Relaxed structures: Tl4InI5

The outermost plane of In on both faces of a (010) film of Tl4InI5 was replaced by Na, Ag or Au. The film has 30 atoms in its cell. They relaxed, at the in-plane lattice that an earlier step gave it.

A (010) film of Tl4InI5, about 10 Å thick, relaxed in PBEsol:
30
Lattice="24.282 0 0 0 4.8571 0 0 0 19.867" pbc="T T F"
I 4.871 0 6.536
I 9.75 0 6.548
I 14.532 0 6.548
I 19.411 0 6.536
I 0 0 6.564
Tl 2.436 2.429 6.586
Tl 7.31 2.429 6.587
In 12.141 2.429 6.62
Tl 16.972 2.429 6.587
Tl 21.846 2.429 6.586
In 0 0 9.934
Tl 4.832 0 9.934
Tl 9.698 0 9.934
Tl 14.584 0 9.934
Tl 19.45 0 9.934
I 2.401 2.429 9.934
I 7.274 2.429 9.934
I 12.141 2.429 9.934
I 17.008 2.429 9.934
I 21.881 2.429 9.934
In 12.141 2.429 13.247
I 0 0 13.303
I 4.871 0 13.331
I 9.75 0 13.319
I 14.532 0 13.319
I 19.411 0 13.331
Tl 2.436 2.429 13.281
Tl 7.31 2.429 13.28
Tl 16.972 2.429 13.28
Tl 21.846 2.429 13.281

A (010) film of Tl4InI5, about 10 Å thick, relaxed in r2SCAN:
30
Lattice="24.282 0 0 0 4.8571 0 0 0 19.867" pbc="T T F"
I 0 0 6.481
I 4.872 0 6.453
I 9.752 0 6.475
I 14.53 0 6.475
I 19.41 0 6.453
Tl 2.435 2.429 6.479
Tl 7.311 2.429 6.48
In 12.141 2.429 6.508
Tl 16.971 2.429 6.48
Tl 21.847 2.429 6.479
In 0 0 9.934
Tl 4.832 0 9.934
Tl 9.7 0 9.934
Tl 14.582 0 9.934
Tl 19.45 0 9.934
I 2.398 2.429 9.934
I 7.271 2.429 9.934
I 12.141 2.429 9.934
I 17.011 2.429 9.934
I 21.884 2.429 9.934
I 0 0 13.386
I 4.872 0 13.414
I 9.752 0 13.392
I 14.53 0 13.392
I 19.41 0 13.414
Tl 2.435 2.429 13.388
Tl 7.311 2.429 13.387
In 12.141 2.429 13.359
Tl 16.971 2.429 13.387
Tl 21.847 2.429 13.388

A (010) film of Tl4InI5, about 10 Å thick, with Na for the outermost In, relaxed in PBEsol:
30
Lattice="24.282 0 0 0 4.8571 0 0 0 19.7921" pbc="T T F"
I 0 0 6.526
I 4.949 0 6.497
I 9.943 0 6.489
I 14.339 0 6.489
I 19.333 0 6.497
Tl 2.472 2.429 6.557
Tl 7.419 2.429 6.558
Tl 16.863 2.429 6.558
Tl 21.81 2.429 6.557
Na 12.141 2.429 6.73
In 0 0 9.896
Tl 4.868 0 9.896
Tl 9.764 0 9.896
Tl 14.518 0 9.896
Tl 19.414 0 9.896
I 2.413 2.429 9.896
I 7.301 2.429 9.896
I 12.141 2.429 9.896
I 16.981 2.429 9.896
I 21.869 2.429 9.896
Na 12.141 2.429 13.062
Tl 2.472 2.429 13.235
Tl 7.419 2.429 13.234
Tl 16.863 2.429 13.234
Tl 21.81 2.429 13.235
I 0 0 13.266
I 4.949 0 13.295
I 9.943 0 13.304
I 14.339 0 13.304
I 19.333 0 13.295

A (010) film of Tl4InI5, about 10 Å thick, with Na for the outermost In, relaxed in r2SCAN:
30
Lattice="24.282 0 0 0 4.8571 0 0 0 19.7921" pbc="T T F"
I 0 0 6.442
I 4.974 0 6.414
I 9.993 0 6.41
I 14.289 0 6.41
I 19.308 0 6.414
Tl 2.483 2.429 6.452
Tl 7.457 2.429 6.452
Tl 16.825 2.429 6.452
Tl 21.799 2.429 6.452
Na 12.141 2.429 6.691
In 0 0 9.896
Tl 4.867 0 9.896
Tl 9.752 0 9.896
Tl 14.53 0 9.896
Tl 19.415 0 9.896
I 2.413 2.429 9.896
I 7.301 2.429 9.896
I 12.141 2.429 9.896
I 16.981 2.429 9.896
I 21.869 2.429 9.896
Na 12.141 2.429 13.101
I 0 0 13.35
Tl 2.483 2.429 13.34
Tl 7.457 2.429 13.34
Tl 16.825 2.429 13.34
Tl 21.799 2.429 13.34
I 4.974 0 13.378
I 9.993 0 13.382
I 14.289 0 13.382
I 19.308 0 13.378

A (010) film of Tl4InI5, about 10 Å thick, with Ag for the outermost In, relaxed in PBEsol:
30
Lattice="24.282 0 0 0 4.8571 0 0 0 19.7921" pbc="T T F"
I 0 0 6.528
I 5.078 0 6.502
I 10.212 0 6.545
I 14.07 0 6.545
I 19.204 0 6.502
Tl 2.532 2.429 6.563
Tl 7.603 2.429 6.57
Tl 16.679 2.429 6.57
Tl 21.75 2.429 6.563
Ag 12.141 2.429 6.998
In 0 0 9.896
Tl 4.903 0 9.896
Tl 9.782 0 9.896
Tl 14.5 0 9.896
Tl 19.379 0 9.896
I 2.431 2.429 9.896
I 7.333 2.429 9.896
I 12.141 2.429 9.896
I 16.949 2.429 9.896
I 21.851 2.429 9.896
Ag 12.141 2.429 12.794
I 10.212 0 13.247
I 14.07 0 13.247
Tl 2.532 2.429 13.229
Tl 7.603 2.429 13.223
Tl 16.679 2.429 13.223
Tl 21.75 2.429 13.229
I 0 0 13.265
I 5.078 0 13.29
I 19.204 0 13.29

A (010) film of Tl4InI5, about 10 Å thick, with Ag for the outermost In, relaxed in r2SCAN:
30
Lattice="24.282 0 0 0 4.8571 0 0 0 19.7921" pbc="T T F"
I 0 0 6.444
I 5.067 0 6.418
I 19.215 0 6.418
I 10.174 0 6.458
I 14.108 0 6.458
Tl 2.527 2.429 6.459
Tl 7.592 2.429 6.461
Tl 16.69 2.429 6.461
Tl 21.755 2.429 6.459
Ag 12.141 2.429 6.916
In 0 0 9.896
Tl 4.892 0 9.896
Tl 9.765 0 9.896
Tl 14.517 0 9.896
Tl 19.39 0 9.896
I 2.426 2.429 9.896
I 7.326 2.429 9.896
I 12.141 2.429 9.896
I 16.956 2.429 9.896
I 21.856 2.429 9.896
Ag 12.141 2.429 12.876
I 0 0 13.349
I 10.174 0 13.334
I 14.108 0 13.334
Tl 2.527 2.429 13.333
Tl 7.592 2.429 13.331
Tl 16.69 2.429 13.331
Tl 21.755 2.429 13.333
I 5.067 0 13.374
I 19.215 0 13.374

A (010) film of Tl4InI5, about 10 Å thick, with Au for the outermost In, relaxed in PBEsol:
30
Lattice="24.282 0 0 0 4.8571 0 0 0 19.7921" pbc="T T F"
I 0 0 6.531
I 5.109 0 6.506
I 19.173 0 6.506
I 10.255 0 6.557
I 14.027 0 6.557
Tl 2.548 2.429 6.569
Tl 7.65 2.429 6.575
Tl 16.632 2.429 6.575
Tl 21.734 2.429 6.569
Au 12.141 2.429 7.054
In 0 0 9.896
Tl 4.917 0 9.896
Tl 9.794 0 9.896
Tl 14.488 0 9.896
Tl 19.365 0 9.896
I 2.438 2.429 9.896
I 7.351 2.429 9.896
I 12.141 2.429 9.896
I 16.931 2.429 9.896
I 21.844 2.429 9.896
Au 12.141 2.429 12.738
I 10.255 0 13.235
I 14.027 0 13.235
Tl 2.548 2.429 13.223
Tl 7.65 2.429 13.218
Tl 16.632 2.429 13.218
Tl 21.734 2.429 13.223
I 0 0 13.261
I 5.109 0 13.286
I 19.173 0 13.286

A (010) film of Tl4InI5, about 10 Å thick, with Au for the outermost In, relaxed in r2SCAN:
30
Lattice="24.282 0 0 0 4.8571 0 0 0 19.7921" pbc="T T F"
I 0 0 6.446
I 5.1 0 6.421
I 19.182 0 6.421
I 10.217 0 6.474
I 14.065 0 6.474
Tl 2.543 2.429 6.462
Tl 7.64 2.429 6.466
Tl 16.642 2.429 6.466
Tl 21.739 2.429 6.462
Au 12.141 2.429 6.998
In 0 0 9.896
Tl 4.904 0 9.896
Tl 9.776 0 9.896
Tl 14.506 0 9.896
Tl 19.378 0 9.896
I 2.432 2.429 9.896
I 7.341 2.429 9.896
I 12.141 2.429 9.896
I 16.941 2.429 9.896
I 21.85 2.429 9.896
Au 12.141 2.429 12.794
I 0 0 13.346
I 10.217 0 13.318
I 14.065 0 13.318
Tl 2.543 2.429 13.33
Tl 7.64 2.429 13.326
Tl 16.642 2.429 13.326
Tl 21.739 2.429 13.33
I 5.1 0 13.371
I 19.182 0 13.371
